Relaxed structures: WMo3N4

In WMo3N4, one W atom in 4 (site 1 of 2) was replaced by V, Zr or Sn. All runs used one cell of 32 atoms, in which the atoms and the lattice relaxed.

WMo3N4 (Cm), relaxed in r2SCAN:
{"group": "Cm", "cell": {"a": 10.026, "b": 5.715, "c": 5.636, "beta": 90.09}, "sites": [["Mo", "2a", 0.0122, 0.5, 0.5075], ["Mo", "2a", 0.0142, 0, 0.507], ["Mo", "4b", 0.2368, 0.2627, 0.5108], ["Mo", "4b", 0.2629, 0.24, 0.011], ["N", "2a", 0.1637, 0.5, 0.7826], ["N", "2a", 0.165, 0, 0.7698], ["N", "2a", 0.3347, 0, 0.2818], ["N", "2a", 0.3355, 0.5, 0.2692], ["N", "4b", 0.0833, 0.2506, 0.2396], ["N", "4b", 0.4182, 0.2502, 0.745], ["W", "2a", 0.4859, 0.5, 0.0076], ["W", "2a", 0.4863, 0, 0.0079]]}

WMo3N4 (Cm), relaxed in PBEsol:
{"group": "Cm", "cell": {"a": 9.838, "b": 5.673, "c": 5.652, "beta": 90.0}, "sites": [["Mo", "2a", 0.0033, 0, 0.4869], ["Mo", "2a", 0.0096, 0.5, 0.4917], ["Mo", "4b", 0.2437, 0.2627, 0.4923], ["Mo", "4b", 0.2558, 0.2381, 0.9922], ["N", "2a", 0.1653, 0, 0.2422], ["N", "2a", 0.1656, 0.5, 0.2233], ["N", "2a", 0.3341, 0.5, 0.743], ["N", "2a", 0.3344, 0, 0.7232], ["N", "4b", 0.0826, 0.2501, 0.7504], ["N", "4b", 0.4181, 0.2501, 0.2476], ["W", "2a", 0.4912, 0, 0.9915], ["W", "2a", 0.4961, 0.5, 0.9872]]}

V substituting for W (site 1 of 2) in WMo3N4 (Cm), 1 in 4, relaxed in r2SCAN:
32
Lattice="0 -5.7036 0 -5.0051 2.8518 -0.0075 -0.0172 0 -11.2136" pbc="T T T"
W -4.868 -2.852 -11.182
V -4.845 0 -11.176
Mo -2.656 -1.426 -11.147
Mo -2.656 1.426 -11.147
N -0.832 -4.277 -9.9
N -0.832 -1.426 -9.9
N -3.36 -2.852 -9.672
N -3.384 0 -9.705
Mo -2.376 -4.3 -8.364
Mo -0.153 -2.852 -8.418
Mo -2.376 -1.404 -8.364
Mo -0.145 0 -8.385
N -4.194 -1.421 -7.056
N -4.194 1.421 -7.056
N -1.656 -2.852 -6.88
N -1.651 0 -6.86
W -4.869 -2.852 -5.577
W -4.869 0 -5.575
Mo -2.643 -1.431 -5.547
Mo -2.643 1.431 -5.547
N -0.839 -4.275 -4.256
N -0.839 -1.429 -4.256
N -3.365 -2.852 -4.058
N -3.365 0 -4.063
Mo -0.148 0 -2.758
Mo -2.382 -4.273 -2.731
Mo -0.15 -2.852 -2.722
Mo -2.382 -1.431 -2.731
N -4.202 -1.411 -1.403
N -4.202 1.411 -1.403
N -1.661 -2.852 -1.246
N -1.651 0 -1.242

V substituting for W (site 1 of 2) in WMo3N4 (Cm), 1 in 4, relaxed in PBEsol:
32
Lattice="0 -5.6539 0 -4.9202 2.8269 -0.0018 -0.0042 0 -11.235" pbc="T T T"
W -4.838 -2.827 -11.182
Mo -2.536 -1.409 -11.187
V -4.838 0 -11.174
Mo -2.536 1.409 -11.187
N -0.807 -4.233 -9.872
N -0.807 -1.421 -9.872
N -3.309 0 -9.759
N -3.288 -2.827 -9.733
Mo -2.382 -4.246 -8.394
Mo -0.084 -2.827 -8.413
Mo -2.382 -1.408 -8.394
Mo -0.084 0 -8.384
N -4.114 -1.41 -7.032
N -4.114 1.41 -7.032
N -1.628 -2.827 -6.925
N -1.626 0 -6.918
W -4.841 -2.827 -5.565
Mo -2.532 -1.411 -5.574
W -4.844 0 -5.564
Mo -2.532 1.411 -5.574
N -0.817 -4.239 -4.216
N -0.817 -1.415 -4.216
N -3.293 -2.827 -4.103
N -3.295 0 -4.097
Mo -2.39 -4.231 -2.751
Mo -2.39 -1.423 -2.751
Mo -0.086 -2.827 -2.71
Mo -0.08 0 -2.744
N -4.126 -1.397 -1.366
N -4.126 1.397 -1.366
N -1.625 -2.827 -1.274
N -1.628 0 -1.288

Zr substituting for W (site 1 of 2) in WMo3N4 (Cm), 1 in 4, relaxed in r2SCAN:
32
Lattice="0 -5.7571 0 -5.0221 2.8786 -0.0057 -0.013 0 -11.3022" pbc="T T T"
W -4.847 -2.879 -11.267
Zr -5.01 0 -11.278
Mo -2.614 -1.46 -11.238
Mo -2.614 1.46 -11.238
N -0.846 -4.372 -9.885
N -0.846 -1.385 -9.885
N -3.344 -2.879 -9.717
N -3.354 0 -9.749
Mo -2.387 -4.392 -8.406
Mo -0.154 -2.879 -8.431
Mo -2.387 -1.365 -8.406
Mo -0.157 0 -8.416
N -4.21 -1.436 -7.081
N -4.21 1.436 -7.081
N -1.669 -2.879 -6.939
N -1.661 0 -6.864
W -4.88 -2.879 -5.615
Mo -2.651 -1.503 -5.589
W -4.885 0 -5.615
Mo -2.651 1.503 -5.589
N -0.837 -4.326 -4.307
N -0.837 -1.431 -4.307
N -3.362 -2.879 -4.072
N -3.378 0 -4.143
Mo -2.384 -4.387 -2.78
Mo -0.158 -2.879 -2.799
Mo -2.384 -1.37 -2.78
Mo -0.122 0 -2.799
N -4.19 -1.458 -1.49
N -4.19 1.458 -1.49
N -1.751 -2.879 -1.391
N -1.617 0 -1.234

Zr substituting for W (site 1 of 2) in WMo3N4 (Cm), 1 in 4, relaxed in PBEsol:
32
Lattice="0 -5.6979 0 -4.9496 2.849 0.0002 0.0003 0 -11.3097" pbc="T T T"
W -4.869 -2.849 -11.256
Mo -2.511 -1.436 -11.261
Zr -4.931 0 -11.264
Mo -2.511 1.436 -11.261
N -0.832 -4.319 -9.855
N -0.832 -1.379 -9.855
N -3.3 -2.849 -9.772
N -3.278 0 -9.766
Mo -2.389 -4.299 -8.422
Mo -0.089 -2.849 -8.424
Mo -2.389 -1.399 -8.422
Mo -0.094 0 -8.416
N -4.139 -1.419 -7.055
N -4.139 1.419 -7.055
N -1.639 -2.849 -6.958
N -1.637 0 -6.926
W -4.853 -2.849 -5.602
Mo -2.554 -1.452 -5.607
W -4.869 0 -5.601
Mo -2.554 1.452 -5.607
N -0.816 -4.279 -4.268
N -0.816 -1.419 -4.268
N -3.319 0 -4.155
N -3.304 -2.849 -4.116
Mo -2.393 -4.303 -2.792
Mo -0.099 -2.849 -2.781
Mo -2.393 -1.394 -2.792
Mo -0.079 0 -2.787
N -4.119 -1.45 -1.45
N -4.119 1.45 -1.45
N -1.703 -2.849 -1.384
N -1.621 0 -1.295

Sn substituting for W (site 1 of 2) in WMo3N4 (Cm), 1 in 4, relaxed in r2SCAN:
32
Lattice="0 -5.7461 0 -5.0389 2.873 -0.004 -0.0094 0 -11.3468" pbc="T T T"
W -4.806 -2.873 -11.348
Sn -0.01 -2.873 -11.326
Mo -2.697 -1.339 -11.252
Mo -2.697 1.339 -11.252
N -0.879 -4.355 -9.935
N -0.879 -1.391 -9.935
N -3.374 -2.873 -9.81
N -3.336 0 -9.586
Mo -0.137 0 -8.451
Mo -2.381 -4.22 -8.415
Mo -0.141 -2.873 -8.434
Mo -2.381 -1.526 -8.415
N -4.215 -1.434 -7.105
N -4.215 1.434 -7.105
N -1.652 0 -6.953
N -1.669 -2.873 -6.875
W -4.88 -2.873 -5.643
Mo -2.663 -1.379 -5.605
W -4.912 0 -5.634
Mo -2.663 1.379 -5.605
N -0.841 -4.333 -4.34
N -0.841 -1.413 -4.34
N -3.349 -2.873 -4.142
N -3.41 0 -4.102
Mo -2.368 -4.348 -2.787
Mo -0.163 -2.873 -2.848
Mo -2.368 -1.398 -2.787
Mo -0.132 0 -2.834
N -4.168 -1.469 -1.613
N -4.168 1.469 -1.613
N -1.755 -2.873 -1.317
N -1.603 0 -1.239

Sn substituting for W (site 1 of 2) in WMo3N4 (Cm), 1 in 4, relaxed in PBEsol:
32
Lattice="0 -5.6982 0 -4.9557 2.8491 -0.0041 -0.0094 0 -11.3861" pbc="T T T"
W -4.844 -2.849 -11.343
Sn -0.033 -2.849 -11.34
Mo -2.6 -1.34 -11.334
Mo -2.6 1.34 -11.334
N -0.86 -4.357 -9.856
N -3.279 -2.849 -9.916
N -0.86 -1.342 -9.856
N -3.29 0 -9.658
Mo -2.432 -4.177 -8.455
Mo -4.903 -2.849 -8.455
Mo -0.13 -2.849 -8.454
Mo -2.432 -1.522 -8.455
N -4.141 -1.405 -7.089
N -4.141 1.405 -7.089
N -1.609 0 -7.042
N -1.664 -2.849 -6.927
W -4.864 -2.849 -5.643
Mo -2.556 -1.365 -5.644
W -4.876 0 -5.648
Mo -2.556 1.365 -5.644
N -0.817 -4.291 -4.319
N -0.817 -1.407 -4.319
N -3.294 -2.849 -4.198
N -3.338 0 -4.148
Mo -2.37 -4.281 -2.825
Mo -0.122 -2.849 -2.843
Mo -2.37 -1.417 -2.825
Mo -0.099 0 -2.827
N -4.102 -1.463 -1.584
N -4.102 1.463 -1.584
N -1.757 -2.849 -1.385
N -1.604 0 -1.314
